Relaxed structures: Al7P4As3

In Al7P4As3, one P atom in 8 (site 2 of 2) was replaced by Se or Sn. All runs used one cell of 28 atoms, in which the atoms and the lattice relaxed.

Al7P4As3 (C2), relaxed in r2SCAN (VASP):
{"group": "C2", "cell": {"a": 12.428, "b": 5.558, "c": 8.785, "beta": 98.12}, "sites": [["Al", "2a", 0, 0.3014, 0], ["Al", "4c", 0.0755, 0.7878, 0.7173], ["Al", "4c", 0.1469, 0.2838, 0.4314], ["Al", "4c", 0.2171, 0.7779, 0.1405], ["As", "2b", 0, 0.5359, 0.5], ["As", "4c", 0.0725, 0.0358, 0.2121], ["P", "4c", 0.1444, 0.5359, 0.9276], ["P", "4c", 0.2151, 0.0354, 0.6439]]}

Al7P4As3 (started in C2), relaxed in PBEsol (VASP) (doubtful: it relaxed to a cell whose proportions differ from the given one's by over 8%):
28
Lattice="6.2155 -2.7798 0.0005 -1.2426 5.5591 8.6987 -1.2419 -5.5584 8.6984" pbc="T T T"
Al 0.671 -1.177 1.89
As 4.956 -2.581 2.509
P 1.266 -2.58 3.717
Al -0.621 1.683 4.349
P 3.708 0.199 4.982
Al 1.905 -1.239 5.569
As 0.018 0.198 6.191
Al 4.302 -3.957 6.809
Al 4.302 1.602 6.809
P 2.476 -2.582 7.447
P 2.476 2.976 7.447
Al 0.67 -3.983 8.102
Al 0.67 1.576 8.102
As -1.242 -2.58 8.698
As -1.242 2.979 8.699
Al 3.061 -6.763 9.295
Al 3.061 -1.204 9.295
P 1.256 -5.362 9.95
P 1.255 0.197 9.95
Al -0.571 -1.177 10.589
As 3.714 -2.581 11.207
Al 1.826 -4.018 11.828
Al 1.826 1.541 11.828
P 0.024 -2.58 12.415
Al -1.864 1.683 13.048
P 2.465 0.2 13.681
Al 0.663 -1.239 14.268
As -1.225 0.199 14.889

Se substituting for P (site 2 of 2) in Al7P4As3 (C2), 1 in 8, relaxed in r2SCAN (VASP):
28
Lattice="6.2299 -2.78 0.027 -1.2081 5.5603 8.7053 -1.2076 -5.5589 8.7046" pbc="T T T"
Al 0.573 -1.28 1.934
As 4.974 -2.573 2.554
P 1.292 -2.586 3.747
Al -0.596 1.679 4.373
P 3.742 0.19 5.013
Al 1.926 -1.234 5.592
As 0.042 0.201 6.209
Al 4.337 -3.958 6.812
Al 4.335 1.597 6.834
P 2.529 -2.569 7.464
P 2.504 2.968 7.454
Al 0.667 -3.897 7.993
Al 0.706 1.566 8.124
As 5.011 -5.33 8.734
As 5.018 0.192 8.716
Al 3.208 -6.855 9.278
Al 3.097 -1.199 9.32
Se 1.296 -5.357 9.967
P 1.3 0.201 9.97
Al -0.512 -1.179 10.609
As 3.792 -2.567 11.223
Al 1.876 1.531 11.851
Al 1.929 -3.926 11.967
P 0.066 -2.57 12.44
Al 4.415 -1.099 13.084
P 2.534 0.201 13.702
Al 0.738 -1.234 14.288
As -1.17 0.186 14.89

Se substituting for P (site 2 of 2) in Al7P4As3 (C2), 1 in 8, relaxed in PBEsol (VASP) (doubtful: it relaxed to a cell whose proportions differ from the given one's by over 8%):
28
Lattice="6.2324 -2.7806 0.0286 -1.2073 5.5592 8.7058 -1.2049 -5.558 8.7055" pbc="T T T"
Al 0.575 -1.277 1.935
As 4.974 -2.571 2.564
P 1.298 -2.587 3.745
Al -0.595 1.687 4.377
P 3.741 0.187 5.019
Al 1.928 -1.241 5.593
As 0.045 0.199 6.207
Al 4.338 -3.957 6.814
Al 4.334 1.599 6.834
P 2.532 -2.57 7.467
P 2.502 2.966 7.453
Al 0.669 -3.899 7.995
Al 0.708 1.563 8.126
As 5.014 -5.327 8.738
As 5.022 0.191 8.715
Al 3.209 -6.858 9.279
Al 3.1 -1.2 9.321
Se 1.3 -5.356 9.969
P 1.306 0.201 9.971
Al -0.506 -1.176 10.612
As 3.798 -2.565 11.226
Al 1.879 1.525 11.855
Al 1.933 -3.931 11.969
P 0.071 -2.57 12.438
Al 4.421 -1.092 13.086
P 2.537 0.2 13.707
Al 0.745 -1.239 14.286
As -1.165 0.183 14.885

Sn substituting for P (site 2 of 2) in Al7P4As3 (C2), 1 in 8, spin-polarized, relaxed in r2SCAN (VASP):
28
Lattice="6.2393 -2.8206 -0.0181 -1.2862 5.6124 8.8004 -1.2734 -5.6416 8.8209" pbc="T T T"
Al 0.59 -1.368 2.044
As 4.968 -2.668 2.541
P 1.251 -2.699 3.859
Al 5.594 -1.128 4.371
P 3.735 0.212 5.036
Al 1.903 -1.199 5.601
As -0.014 0.205 6.251
Al 4.283 -3.998 6.856
Al 4.315 1.559 6.906
P 2.499 -2.536 7.451
P 2.465 2.922 7.468
Al 0.666 -3.884 8.045
Al 0.633 1.561 8.199
As 4.954 -5.405 8.758
As -1.287 2.964 8.83
Al 3.19 -7.03 9.325
Al 3.015 -1.243 9.388
Sn 1.243 -5.431 10.044
P 1.208 0.172 10.066
Al -0.631 -1.211 10.719
As 3.687 -2.609 11.315
Al 1.773 1.513 11.974
Al 1.79 -3.947 12.133
P -0.068 -2.562 12.618
Al 4.295 -1.18 13.219
P 2.419 0.164 13.842
Al 0.595 -1.246 14.481
As -1.318 0.17 15.082

Sn substituting for P (site 2 of 2) in Al7P4As3 (C2), 1 in 8, spin-polarized, relaxed in PBEsol (VASP) (doubtful):
28
Lattice="6.2331 -2.801 -0.0047 -1.2532 5.6019 8.8078 -1.2671 -5.6333 8.8259" pbc="T T T"
Al 0.596 -1.359 2.016
As 4.953 -2.63 2.552
P 1.252 -2.674 3.854
Al -0.616 1.699 4.395
P 3.762 0.224 5.073
Al 1.924 -1.191 5.598
As 0.004 0.202 6.255
Al 4.29 -3.985 6.871
Al 4.329 1.57 6.941
P 2.492 -2.536 7.457
P 2.469 2.935 7.488
Al 0.673 -3.912 8.047
Al 0.647 1.558 8.211
As 4.949 -5.388 8.792
As 4.951 0.142 8.837
Al 3.183 -6.999 9.342
Al 3.02 -1.253 9.396
Sn 1.23 -5.389 10.09
P 1.233 0.176 10.078
Al -0.597 -1.211 10.738
As 3.728 -2.577 11.337
Al 1.801 1.515 11.989
Al 1.86 -3.945 12.153
P -0.019 -2.567 12.625
Al 4.327 -1.15 13.233
P 2.445 0.176 13.863
Al 0.625 -1.243 14.49
As -1.298 0.165 15.076
